Crystal record: Ca3Er2Ni17Ge8 (Amm2)

The starting structure is that of Ca5Ni17Ge8 (Amm2), with the Ca on one of its sites replaced by Er.

VASP relaxed the atoms and the lattice in PBE, with PBE PAW potentials (Ca_pv, Ni_pv, Ge_d, Er_3), a 520 eV cutoff, Gaussian smearing of 0.1 eV and 7×3×3 k-points along the computed cell's own vectors. The spins are collinear and spin–orbit coupling is left out, so no moment has an orbital part. An atom's moment is the part within a sphere round it, so the atoms' moments needn't add up to the cell's.

Computing times, on virtual CPUs of a shared Intel Xeon server
Method | k-points | Work | Runs | Total CPU time
PBE (VASP) | 7×3×3 | 1 cell of 30 atoms, relaxed | 2 | 8.4 h
A total includes any relaxation, mostly from another method's geometry, and further runs for band edges, spin states, other properties or references, whose cells and meshes can differ.

The 4f electrons of Er are frozen in the core, as in Er³⁺, so no computed moment includes theirs. By Hund's rules the free ion has 9 μB, from spin and orbit together, and a crystal's field can lower that. The PBE formation energy is against the pure elements, each relaxed by the same method, and has no fitted corrections. In a test on known compounds, such values lay typically 0.05 eV per atom from measured enthalpies, and over 0.18 in one case of ten. It doesn't show whether the crystal is stable against other compounds.

Net spin moment of the 30-atom cell, without the 4f electrons of Er: PBE gives 0.00 μB
Formation energy: PBE gives −0.464 eV/atom
Volume: PBE gives 14.93 Å³ per atom

In PBE the state given has no atom with a moment of 0.1 μB or more, and no gap or one of under 0.1 eV. Its spins started with sizes of 1.5 μB on Ni. The crystal was relaxed from a start with parallel spins. No antiparallel start was tried, and one might keep its moments. The relaxation kept the symmetry of the atoms and their starting spins. Any distortions of under 0.02 Å were then averaged out.

The crystal is orthorhombic, Amm2 (No. 38), with a = 4.015 Å, b = 25.055 Å, c = 8.905 Å. These and the sites are of the conventional cell, and the computed one has 30 atoms.

Element | Site | Position | Spin moment in PBE, without the 4f electrons of Er (μB)
Ca | 4e | 1/2, 0.3049, 0.4877 | 0.00
Ca | 2b | 1/2, 0, 0.2095 | 0.00
Ni | 4d | 0, 0.1669, 0.2147 | 0.00
Ni | 4d | 0, 0.1967, 0.4790 | 0.00
Ni | 4d | 0, 0.0852, 0.3662 | 0.00
Ni | 4e | 1/2, 0.4308, 0.4347 | 0.00
Ni | 4e | 1/2, 0.1120, 0.1982 | 0.00
Ni | 4e | 1/2, 0.2145, 0.3036 | 0.00
Ni | 4e | 1/2, 0.3028, 0.1568 | 0.00
Ni | 4e | 1/2, 0.4507, 0.0240 | 0.00
Ni | 2a | 0, 0, 0.9237 | 0.00
Ge | 4d | 0, 0.0857, 0.0668 | 0.00
Ge | 4d | 0, 0.2617, 0.2277 | 0.00
Ge | 4e | 1/2, 0.1379, 0.4553 | 0.00
Ge | 2a | 0, 0, 0.4800 | 0.00
Ge | 2b | 1/2, 0, 0.7589 | 0.00
Er | 4d | 0, 0.3956, 0.2072 | 0.00